Relaxed structures: TaSbO5

In TaSbO5, every O atom was replaced by S or Se. Each began in the structure of TaSbO5, and the atoms and the lattice relaxed within its symmetry.

TaSbS5 (I4mm), unstable to distortion according to a learned potential, relaxed in PBE (VASP):
{"group": "I4mm", "cell": {"a": 6.721, "c": 10.719}, "sites": [["S", "2a", 0, 0, 0.0273], ["S", "8c", 0.2247, 0.2247, 0.7223], ["Sb", "2a", 0, 0, 0.2651], ["Ta", "2a", 0, 0, 0.8185]]}
